Relaxed structures: MgZnS2

In MgZnS2, one Zn atom in 8 was replaced by Ga or Cd. All runs used one cell of 32 atoms, in which the atoms and the lattice relaxed.

MgZnS2 (Pmc21), relaxed in r2SCAN (VASP):
{"group": "Pmc2_1", "cell": {"a": 3.904, "b": 6.785, "c": 6.362}, "sites": [["Mg", "2a", 0, 0.1715, 0.4997], ["S", "2a", 0, 0.1727, 0.1148], ["S", "2b", 0.5, 0.3437, 0.6317], ["Zn", "2b", 0.5, 0.3349, 0.9999]]}

Ga substituting for Zn in MgZnS2 (Pmc21), 1 in 8, spin-polarized, relaxed in r2SCAN (VASP):
32
Lattice="0 6.7873 6.3498 0 -6.8142 6.3785 7.8909 0.0135 -6.3642" pbc="T T T"
Mg 7.86 -1.182 -3.183
S 7.719 1.121 -2.405
S 5.901 -2.333 -2.337
Mg 7.881 -5.637 -0.008
Zn 5.919 -2.277 0.007
Mg 3.955 1.164 -0.022
Mg 7.863 1.153 0.03
Zn 5.917 4.524 -0.008
S 3.95 -1.176 0.728
S 7.886 5.624 0.713
S 1.973 2.335 0.78
S 5.907 2.341 0.837
S 5.93 -4.46 0.852
Zn 1.973 -4.5 3.162
Zn 5.864 -4.517 3.192
Mg 3.977 -1.195 3.181
Mg 7.879 -1.149 3.184
Ga 1.973 2.21 3.239
Zn 5.972 2.283 3.177
Mg 3.958 5.651 3.17
S 3.909 -5.606 3.905
S 1.973 -2.309 3.997
S 5.935 -2.346 4.027
S 4.117 1.107 3.959
S 1.973 4.529 4.016
Zn 1.973 -2.287 6.347
Mg 3.973 1.139 6.395
Zn 1.973 4.524 6.362
S 0.004 -1.208 7.1
S 3.942 -1.208 7.1
S 1.973 2.318 7.155
S 0.037 1.181 10.255

Ga substituting for Zn in MgZnS2 (Pmc21), 1 in 8, spin-polarized, relaxed in PBEsol (VASP):
32
Lattice="0 6.7795 6.3312 0 -6.8036 6.3569 7.8511 0.0121 -6.3441" pbc="T T T"
Mg 7.819 -1.186 -3.171
S 7.712 1.129 -2.408
S 5.868 -2.346 -2.322
Mg 7.842 -5.632 -0.015
Zn 5.891 -2.278 0.006
Mg 3.935 1.16 -0.028
Mg 7.826 1.154 0.036
Zn 5.886 4.514 -0.007
S 3.935 -1.18 0.721
S 7.842 5.611 0.708
S 1.963 2.34 0.783
S 5.873 2.348 0.841
S 5.904 -4.444 0.854
Zn 1.963 -4.496 3.156
Zn 5.844 -4.515 3.179
Mg 3.958 -1.198 3.173
Mg 7.838 -1.146 3.173
Ga 1.963 2.224 3.227
Zn 5.933 2.276 3.166
Mg 3.939 5.645 3.16
S 3.896 -5.593 3.879
S 4.065 1.117 3.936
S 5.908 -2.358 4.022
S 1.963 -2.321 3.991
S 1.963 4.523 4.021
Zn 1.963 -2.282 6.323
Mg 3.951 1.142 6.38
Zn 1.963 4.524 6.353
S 0.005 -1.211 7.067
S 3.92 -1.211 7.067
S 1.963 2.333 7.145
S 0.03 1.187 10.21

Cd substituting for Zn in MgZnS2 (Pmc21), 1 in 8, relaxed in r2SCAN (VASP):
32
Lattice="0 6.8137 6.3925 0 -6.8177 6.3967 7.8582 0.002 -6.3946" pbc="T T T"
Mg 7.822 -1.196 -3.194
S 7.718 1.098 -2.389
S 5.867 -2.354 -2.344
Mg 7.836 -5.662 -0.047
Zn 5.895 -2.287 0.003
Mg 3.951 1.153 -0.049
Zn 5.892 4.529 0.001
Mg 7.838 1.154 0.051
S 3.948 -1.171 0.749
S 1.965 2.318 0.689
S 7.84 5.645 0.747
S 5.911 -4.471 0.853
S 5.876 2.345 0.851
Zn 1.965 -4.507 3.175
Zn 5.877 -4.527 3.195
Mg 3.966 -1.198 3.201
Mg 7.844 -1.14 3.19
Cd 1.965 2.269 3.218
Zn 5.91 2.289 3.193
Mg 3.943 5.676 3.188
S 3.917 -5.613 3.897
S 1.965 -2.317 4.005
S 4.07 1.096 4.006
S 5.92 -2.356 4.05
S 1.965 4.631 4.097
Zn 1.965 -2.292 6.352
Mg 3.949 1.152 6.445
Zn 1.965 4.565 6.43
S 0.009 -1.204 7.134
S 3.92 -1.204 7.134
S 1.965 2.351 7.21
S 0.012 1.2 10.29

Cd substituting for Zn in MgZnS2 (Pmc21), 1 in 8, relaxed in PBEsol (VASP):
32
Lattice="0 6.7973 6.3671 0 -6.8036 6.3739 7.8255 0.0032 -6.3705" pbc="T T T"
Mg 7.791 -1.194 -3.183
S 7.687 1.104 -2.39
S 5.845 -2.359 -2.328
Mg 7.805 -5.647 -0.044
Zn 5.87 -2.287 0.003
Mg 3.933 1.153 -0.048
Zn 5.868 4.514 0
Mg 7.807 1.157 0.051
S 3.932 -1.175 0.736
S 1.956 2.33 0.697
S 7.806 5.626 0.733
S 5.888 -4.45 0.859
S 5.851 2.35 0.855
Zn 1.956 -4.5 3.168
Zn 5.849 -4.517 3.186
Mg 3.947 -1.197 3.187
Mg 7.811 -1.144 3.176
Cd 1.956 2.262 3.205
Zn 5.889 2.284 3.182
Mg 3.927 5.656 3.173
S 3.899 -5.6 3.875
S 5.893 -2.362 4.043
S 1.956 -2.325 3.999
S 4.051 1.101 3.981
S 1.956 4.603 4.087
Zn 1.956 -2.278 6.332
Mg 3.931 1.154 6.422
Zn 1.956 4.553 6.408
S 0.006 -1.206 7.096
S 3.906 -1.206 7.096
S 1.956 2.357 7.194
S 0.014 1.198 10.242
